Computed properties of SrIr3Ga2 (P6/mmm)

This crystal was built from SrPt3Ga2 (P6/mmm) by replacing Pt by Ir.

Our DFT code relaxed the cell in r2SCAN, with our DFT code's soft PAW datasets, plane waves to 500 eV, Gaussian smearing of 0.1 eV. A copy was also relaxed with PBEsol (our DFT code).

Computing times, on virtual CPUs of a shared AMD EPYC server
Method | k-points | One run
r2SCAN (our DFT code) | 8×8×9 | 35 s on 1 CPU
PBEsol (our DFT code) | 8×8×9 | 27 s on 1 CPU
SCAN (VASP) | 8×8×9 | not given
MS1 (VASP) | 8×8×9 | not given
HSE06 (our DFT code) | 7×7×7 | 36 s on 4 CPUs
One run is the wall time to compute the 6-atom cell from scratch, at fixed geometry with those k-points, plus any analysis of its bands, orbitals and charges, which differs between methods.

The plasma energy is the unscreened one, from the bands' slopes on the Fermi surface, which was sampled on a fine grid of its own, and not on the k-mesh. It is not the plasmon's energy, which is shifted by transitions between bands. Among metals that have been measured, Drude fits to optical data mostly come within 10% of such values for simple and noble metals. They are up to about 40% lower for transition metals and their compounds, and lower still for strongly correlated ones. The mean over directions is a root mean square, and can be far from the value in any one direction: here the values in the basal plane and along c differ by a factor of up to 2.0. Spin-orbit coupling can matter with Ir: in tests on metals with 5d elements, it lowered the plasma energy by 5% typically and 17% at most. The product ρλ of resistivity and mean free path follows from the Fermi surface alone, which was sampled on a fine grid of its own, and not on the k-mesh. It assumes one mean free path λ for all electrons, and gives neither ρ nor λ by itself. The smaller it is, the less resistivity a thin film's or wire's surfaces add. As a guide to real films it is rough: among metals that have been measured, fits to resistivity against thickness match it for some, and are larger for most, at times tenfold. The mean over directions is a harmonic one, and can be far from the value in any one direction: here the values in the basal plane and along c differ by a factor of up to 2.3. Spin-orbit coupling can matter with Ir: in tests on W and Pt, it raised ρλ by 10 to 25%.

Hexagonal, P6/mmm (No. 191), with a = 5.604 Å, c = 3.905 Å
Ga 2c (1/3, 2/3, 0)
Sr 1a (0, 0, 0)
Ir 3g (0, 1/2, 1/2)

Property | Method and value
Formation energy (eV/atom) | r2SCAN gives −0.547, PBEsol gives −0.454
Volume per atom (Å³) | r2SCAN gives 17.70, PBEsol gives 17.44
Drude plasma energy (mean over directions), in eV | r2SCAN gives 5.69, PBEsol gives 5.52
Resistivity times mean free path, ρλ (mean over directions), in 10⁻¹⁶ Ω m² | r2SCAN gives 11.1, PBEsol gives 11.1

It has no band gap in r2SCAN, and the states at the Fermi level are mainly Ir d. It has none in HSE06 either.

At 0 K, PBEsol finds it unstable, with imaginary vibration at the zone centre (down to 89i cm⁻¹).